Computed properties of Mg2IrCu3 (R-3m)

The starting structure is a calculated one from the Alexandria database (agm005842272).

Method
Our DFT code relaxed the cell in r2SCAN, with our DFT code's soft PAW datasets, plane waves to 500 eV, Gaussian smearing of 0.1 eV. A copy was also relaxed with the hybrid HSE06 (our DFT code).

Computing times, on virtual CPUs of a shared AMD EPYC server
Method | k-points | One run
r2SCAN (our DFT code) | 10×10×10 | 45 s on 1 CPU
mBEEF (VASP) | 10×10×10 | not given
LAK (VASP) | 10×10×10 | not given
HSE06 (our DFT code) | 8×8×8 | 54 s on 6 CPUs
One run is the wall time to compute the 6-atom cell from scratch, at fixed geometry with those k-points, plus any analysis of its bands, orbitals and charges, which differs between methods.

The plasma energy is the unscreened one, from the bands' slopes on the Fermi surface, which was sampled on a fine grid of its own, and not on the k-mesh. It is not the plasmon's energy, which is shifted by transitions between bands. Among metals that have been measured, Drude fits to optical data mostly come within 10% of such values for simple and noble metals. They are up to about 40% lower for transition metals and their compounds, and lower still for strongly correlated ones. The mean over directions is a root mean square. Spin-orbit coupling can matter with Ir: in tests on metals with 5d elements, it lowered the plasma energy by 5% typically and 17% at most. The resistivity is only the part that phonons cause in a perfect, ordered crystal, by the Boltzmann equation with harmonic phonons and no thermal expansion. In tests, half of 74 compounds measured 1.1 to 2 times r2SCAN's value, or 1.2 to 2.1 times PBEsol's, in part from their defects. A quarter measured more, carbides often several times as much, and a few about a third less than was computed. Spin-orbit coupling is left out, and can matter with Ir: in tests with Ta, W, Re, Ir and Pt, leaving it out put the resistivity 4 to 36% low. The mean over directions is the inverse of the mean conductivity, and is near a polycrystal's value. HSE06 tends to make a metal's bands too wide and its moments too large, so a GGA is often nearer to measurement.

Structure
The crystal is trigonal (R-3m). Its primitive cell in extended XYZ format, in Å:
6
Lattice="2.4106 1.3918 4.3097 -2.4106 1.3918 4.3097 0 -2.7835 4.3097" pbc="T T T"
Mg 0 0 4.809
Mg 0 0 8.12
Cu 0 -1.392 2.155
Cu 1.205 0.696 2.155
Cu -1.205 0.696 2.155
Ir 0 0 0

Properties
Formation energy (eV/atom): r2SCAN gives −0.214, HSE06 gives −0.215
Volume per atom (Å³): r2SCAN gives 14.46, HSE06 gives 14.77
Resistivity from phonons at 300 K (mean over directions), in μΩ cm: r2SCAN gives 13.90
Drude plasma energy (mean over directions), in eV: r2SCAN gives 4.71

It has no band gap in r2SCAN. It has none in HSE06 either.

Stability
At 0 K, r2SCAN finds no imaginary vibration in a supercell of 162 atoms.